Relaxed structures: K3Mn2Cl7

One point defect at a time was put into K3Mn2Cl7: Cl vacancy (site 3 of 3); K vacancy (12-fold site). The perfect cell has 24 atoms. Its lattice was held, and the atoms relaxed.

K3Mn2Cl7 (I4/mmm), spin-polarized, relaxed in PBE (Quantum ESPRESSO):
{"group": "I4/mmm", "cell": {"a": 5.063, "c": 25.608}, "sites": [["Cl", "2b", 0, 0, 0.5], ["Cl", "4e", 0, 0, 0.3031], ["Cl", "8g", 0, 0.5, 0.0968], ["K", "2a", 0, 0, 0], ["K", "4e", 0, 0, 0.1811], ["Mn", "4e", 0, 0, 0.3995]]}

A neutral Cl vacancy (site 3 of 3) in K3Mn2Cl7 (I4/mmm), 24-atom cell, spin-polarized, relaxed in PBE (Quantum ESPRESSO):
{"group": "Cmmm", "cell": {"a": 7.159, "b": 25.608, "c": 7.159}, "sites": [["Cl", "2d", 0, 0, 0.5], ["Cl", "4i", 0, 0.2955, 0], ["Cl", "4j", 0, 0.1931, 0.5], ["Cl", "16r", 0.2413, 0.4092, 0.2421], ["K", "2a", 0, 0, 0], ["K", "2c", 0, 0.5, 0.5], ["K", "4i", 0, 0.1742, 0], ["K", "4j", 0, 0.3205, 0.5], ["Mn", "4i", 0, 0.3882, 0], ["Mn", "4j", 0, 0.0977, 0.5]]}

A neutral K vacancy (12-fold site) in K3Mn2Cl7 (I4/mmm), 24-atom cell, spin-polarized, relaxed in PBE (Quantum ESPRESSO):
{"group": "Cmmm", "cell": {"a": 7.159, "b": 25.608, "c": 7.159}, "sites": [["Cl", "2b", 0, 0.5, 0], ["Cl", "2d", 0, 0, 0.5], ["Cl", "4i", 0, 0.3075, 0], ["Cl", "4j", 0, 0.1924, 0.5], ["Cl", "16r", 0.2462, 0.4035, 0.2538], ["K", "2c", 0, 0.5, 0.5], ["K", "4i", 0, 0.1763, 0], ["K", "4j", 0, 0.3198, 0.5], ["Mn", "4i", 0, 0.4034, 0], ["Mn", "4j", 0, 0.0964, 0.5]]}
